Relaxed structures: Ca2IrPt3Si4

In Ca2IrPt3Si4, one Ca atom in 6 was replaced by Ti or Zr. All runs used one cell of 30 atoms, in which the atoms and the lattice relaxed.

Ca2IrPt3Si4 (C222), relaxed in r2SCAN:
{"group": "C222", "cell": {"a": 5.786, "b": 5.79, "c": 10.167}, "sites": [["Ca", "4k", 0.25, 0.25, 0.2534], ["Ir", "2a", 0, 0, 0], ["Pt", "2b", 0, 0.5, 0], ["Pt", "4k", 0.25, 0.25, 0.6299], ["Si", "2c", 0, 0.5, 0.5], ["Si", "2d", 0, 0, 0.5], ["Si", "4k", 0.25, 0.25, 0.8678]]}

Ca2IrPt3Si4 (C222), relaxed in PBEsol:
{"group": "C222", "cell": {"a": 5.755, "b": 5.76, "c": 10.145}, "sites": [["Ca", "4k", 0.25, 0.25, 0.2529], ["Ir", "2a", 0, 0, 0], ["Pt", "2b", 0, 0.5, 0], ["Pt", "4k", 0.25, 0.25, 0.6303], ["Si", "2c", 0, 0.5, 0.5], ["Si", "2d", 0, 0, 0.5], ["Si", "4k", 0.25, 0.25, 0.8672]]}

Ca2IrPt3Si4 (C222), relaxed in HSE06:
{"group": "C222", "cell": {"a": 5.768, "b": 5.77, "c": 10.184}, "sites": [["Ca", "4k", 0.25, 0.25, 0.2539], ["Ir", "2a", 0, 0, 0], ["Pt", "2b", 0, 0.5, 0], ["Pt", "4k", 0.25, 0.25, 0.63], ["Si", "2c", 0, 0.5, 0.5], ["Si", "2d", 0, 0, 0.5], ["Si", "4k", 0.25, 0.25, 0.8681]]}

Ca2IrPt3Si4 (C222), relaxed in HSEsol:
{"group": "C222", "cell": {"a": 5.727, "b": 5.728, "c": 10.128}, "sites": [["Ca", "4k", 0.25, 0.25, 0.2537], ["Ir", "2a", 0, 0, 0], ["Pt", "2b", 0, 0.5, 0], ["Pt", "4k", 0.25, 0.25, 0.6304], ["Si", "2c", 0, 0.5, 0.5], ["Si", "2d", 0, 0, 0.5], ["Si", "4k", 0.25, 0.25, 0.8677]]}

Ti substituting for Ca in Ca2IrPt3Si4 (C222), 1 in 6, relaxed in r2SCAN:
30
Lattice="4.068 4.0646 0 -8.1314 4.0599 0 0 0 10.1385" pbc="T T T"
Ir -0.006 0.021 0.031
Pt -2.016 2.024 0.022
Pt 2.018 2.039 0.022
Ir 0.008 4.042 0.031
Ir -4.065 4.061 0.013
Pt -2.031 6.094 0.016
Si -1.999 4.026 1.357
Si -6.131 4.097 1.357
Si 2.035 4.064 1.372
Ca -4.078 2.044 2.557
Ti 0.001 2.032 2.614
Ca -4.052 6.078 2.557
Pt -1.977 4.008 3.728
Pt -6.153 4.115 3.728
Pt 2.035 4.064 3.719
Si -4.065 4.061 5.013
Si -2.031 6.094 5.011
Si -0.022 0.014 5.058
Si -2.018 2.01 5.062
Si 2.02 2.053 5.062
Si 0.024 4.049 5.058
Pt -4.073 2.037 6.37
Pt 0.001 2.032 6.377
Pt -4.056 6.086 6.37
Ca -6.097 4.06 7.578
Ca -2.032 4.063 7.578
Ca 2.035 4.064 7.595
Si 0.001 2.032 8.786
Si -4.079 6.111 8.81
Si 0.017 6.077 8.81

Ti substituting for Ca in Ca2IrPt3Si4 (C222), 1 in 6, relaxed in PBEsol:
30
Lattice="4.0486 4.0462 0 -8.0947 4.0438 0 0 0 10.1048" pbc="T T T"
Ir -0.007 0.021 0.029
Pt -2.007 2.015 0.022
Pt 2.008 2.03 0.022
Ir -4.047 4.045 0.011
Ir 0.008 4.024 0.029
Pt -2.023 6.068 0.014
Si -1.992 4.011 1.356
Si 2.025 4.046 1.373
Si -6.102 4.078 1.356
Ca -4.055 2.032 2.544
Ca -4.038 6.057 2.544
Ti 0 2.023 2.628
Pt -1.974 3.998 3.712
Pt 2.025 4.046 3.71
Pt -6.12 4.091 3.712
Si -0.018 0.014 5.039
Si -2.009 2.006 5.041
Si 2.01 2.039 5.041
Si -4.047 4.045 4.996
Si 0.018 4.032 5.039
Si -2.023 6.068 4.996
Pt -4.054 2.029 6.351
Pt 0 2.023 6.357
Pt -4.04 6.061 6.351
Ca -6.07 4.043 7.556
Ca -2.024 4.046 7.556
Ca 2.025 4.046 7.572
Si 0 2.023 8.75
Si 0.017 6.05 8.773
Si -4.062 6.086 8.773

Ti substituting for Ca in Ca2IrPt3Si4 (C222), 1 in 6, relaxed in HSE06:
30
Lattice="4.0478 4.0442 0 -8.0901 4.0386 0 0 0 10.1763" pbc="T T T"
Ir -0.007 0.022 0.036
Pt -2.003 2.012 0.027
Pt 2.005 2.03 0.027
Ir -4.044 4.04 0.013
Ir 0.008 4.02 0.036
Pt -2.02 6.063 0.019
Si -1.985 4 1.365
Si 2.025 4.043 1.387
Si -6.103 4.081 1.365
Ca -4.058 2.035 2.568
Ti 0.001 2.021 2.575
Ca -4.031 6.046 2.568
Pt -1.957 3.979 3.734
Pt 2.025 4.043 3.73
Pt -6.131 4.102 3.734
Si -4.044 4.04 5.02
Si -2.02 6.063 5.019
Si -0.022 0.011 5.081
Si -2.01 1.999 5.084
Si 2.012 2.043 5.084
Si 0.024 4.031 5.081
Pt -4.059 2.033 6.4
Pt 0.001 2.021 6.402
Pt -4.03 6.048 6.4
Ca -6.069 4.041 7.61
Ca -2.019 4.04 7.61
Ca 2.025 4.043 7.624
Si 0.001 2.021 8.819
Si 0.021 6.043 8.851
Si -4.061 6.082 8.851

Ti substituting for Ca in Ca2IrPt3Si4 (C222), 1 in 6, relaxed in HSEsol:
30
Lattice="4.0199 4.0164 0 -8.0349 4.0115 0 0 0 10.1177" pbc="T T T"
Ir -0.007 0.022 0.035
Pt -1.99 1.998 0.026
Pt 1.991 2.017 0.026
Ir -4.017 4.013 0.013
Ir 0.008 3.993 0.035
Pt -2.007 6.021 0.019
Si -1.973 3.974 1.358
Si 2.011 4.016 1.38
Si -6.06 4.052 1.358
Ca -4.029 2.02 2.551
Ti 0.001 2.007 2.561
Ca -4.004 6.006 2.551
Pt -1.945 3.952 3.709
Pt 2.011 4.016 3.708
Pt -6.089 4.074 3.709
Si -4.017 4.013 4.99
Si -2.007 6.021 4.99
Si -1.998 1.986 5.056
Si 1.999 2.028 5.056
Si 0.023 4.005 5.053
Si 3.999 4.026 5.053
Pt -4.032 2.02 6.367
Pt 0.001 2.007 6.368
Pt -4.001 6.006 6.367
Ca -6.028 4.014 7.568
Ca -2.005 4.012 7.568
Ca 2.011 4.016 7.582
Si 0.001 2.007 8.765
Si -4.034 6.041 8.796
Si 0.02 6.002 8.796

Zr substituting for Ca in Ca2IrPt3Si4 (C222), 1 in 6, relaxed in r2SCAN:
30
Lattice="4.083 4.0795 0 -8.165 4.0786 0 0 0 10.1112" pbc="T T T"
Ir -0.006 0.022 0.023
Pt -2.024 2.032 0.017
Pt 2.025 2.047 0.017
Ir -4.082 4.079 0.013
Ir 0.006 4.057 0.023
Pt -2.041 6.119 0.015
Si -2.013 4.048 1.348
Si -6.151 4.11 1.348
Si 2.042 4.079 1.364
Zr 0 2.04 2.641
Ca -4.093 2.052 2.55
Ca -4.071 6.105 2.55
Pt -2.008 4.045 3.728
Pt -6.157 4.112 3.728
Pt 2.042 4.079 3.723
Si -2.047 2.026 5.049
Si 2.047 2.053 5.049
Si -4.082 4.079 5.015
Si 0.014 4.085 5.044
Si 4.069 4.074 5.044
Si -2.041 6.119 5.013
Pt 0 2.04 6.316
Pt -4.092 2.047 6.359
Pt -4.073 6.11 6.359
Ca -6.126 4.081 7.557
Ca -2.039 4.077 7.557
Ca 2.042 4.079 7.566
Si 0 2.04 8.745
Si -4.097 6.135 8.787
Si 0.015 6.102 8.787

Zr substituting for Ca in Ca2IrPt3Si4 (C222), 1 in 6, relaxed in PBEsol:
30
Lattice="4.0613 4.0586 0 -8.1229 4.0587 0 0 0 10.0862" pbc="T T T"
Ir -0.005 0.022 0.024
Pt -2.014 2.022 0.018
Pt 2.014 2.036 0.018
Ir 0.005 4.037 0.024
Ir -4.061 4.059 0.012
Pt -2.031 6.088 0.013
Si -2.005 4.03 1.35
Si -6.118 4.088 1.35
Si 2.031 4.059 1.367
Ca -4.069 2.039 2.541
Ca -4.054 6.078 2.541
Zr 0 2.029 2.62
Pt -2 4.028 3.715
Pt -6.123 4.089 3.715
Pt 2.031 4.059 3.715
Si -2.033 2.019 5.035
Si 2.033 2.04 5.035
Si -4.061 4.059 5.003
Si 0.011 4.062 5.031
Si 4.05 4.056 5.031
Si -2.031 6.088 5.001
Pt -4.07 2.037 6.345
Pt 0 2.029 6.311
Pt -4.053 6.08 6.345
Ca -6.094 4.061 7.543
Ca -2.029 4.057 7.543
Ca 2.031 4.059 7.553
Si 0 2.029 8.72
Si -4.076 6.104 8.757
Si 0.015 6.071 8.757

Zr substituting for Ca in Ca2IrPt3Si4 (C222), 1 in 6, relaxed in HSE06:
30
Lattice="4.068 4.0644 0 -8.1357 4.0641 0 0 0 10.1225" pbc="T T T"
Ir -0.007 0.025 0.025
Pt -2.014 2.023 0.019
Pt 2.014 2.042 0.019
Ir 0.007 4.039 0.025
Ir -4.068 4.064 0.014
Pt -2.034 6.096 0.018
Si -2.002 4.029 1.349
Si -6.133 4.1 1.349
Si 2.034 4.064 1.375
Ca -4.076 2.042 2.556
Ca -4.06 6.086 2.556
Zr 0 2.032 2.66
Pt -2.001 4.032 3.725
Pt -6.134 4.096 3.725
Pt 2.034 4.064 3.732
Si -4.068 4.064 5.014
Si 0.009 4.074 5.046
Si 4.059 4.054 5.046
Si -2.034 6.096 5.013
Si -2.043 2.024 5.052
Si 2.043 2.04 5.052
Pt 0 2.032 6.311
Pt -4.08 2.044 6.369
Pt -4.056 6.085 6.369
Ca -6.105 4.067 7.565
Ca -2.03 4.061 7.565
Ca 2.034 4.064 7.568
Si 0 2.032 8.749
Si -4.086 6.118 8.804
Si 0.019 6.075 8.804

Zr substituting for Ca in Ca2IrPt3Si4 (C222), 1 in 6, relaxed in HSEsol:
30
Lattice="4.0399 4.0364 0 -8.0793 4.036 0 0 0 10.0682" pbc="T T T"
Ir -0.007 0.025 0.024
Pt -1.999 2.009 0.018
Pt 1.999 2.027 0.018
Ir -4.04 4.036 0.013
Ir 0.007 4.012 0.024
Pt -2.02 6.054 0.017
Si -1.99 4.003 1.343
Si -6.089 4.07 1.343
Si 2.02 4.036 1.369
Ca -4.047 2.028 2.54
Ca -4.032 6.045 2.54
Zr 0 2.018 2.643
Pt -1.988 4.005 3.702
Pt 2.02 4.036 3.711
Pt -6.091 4.067 3.702
Si -2.03 2.011 5.025
Si -4.04 4.036 4.987
Si 0.008 4.047 5.02
Si -6.049 6.061 5.025
Si -2.02 6.054 4.987
Si -4.047 8.061 5.02
Pt -4.052 2.03 6.34
Pt 0 2.018 6.281
Pt -4.027 6.042 6.34
Ca -6.063 4.039 7.527
Ca -2.016 4.033 7.527
Ca 2.02 4.036 7.528
Si 0 2.018 8.698
Si 0.019 6.033 8.753
Si -4.058 6.075 8.753
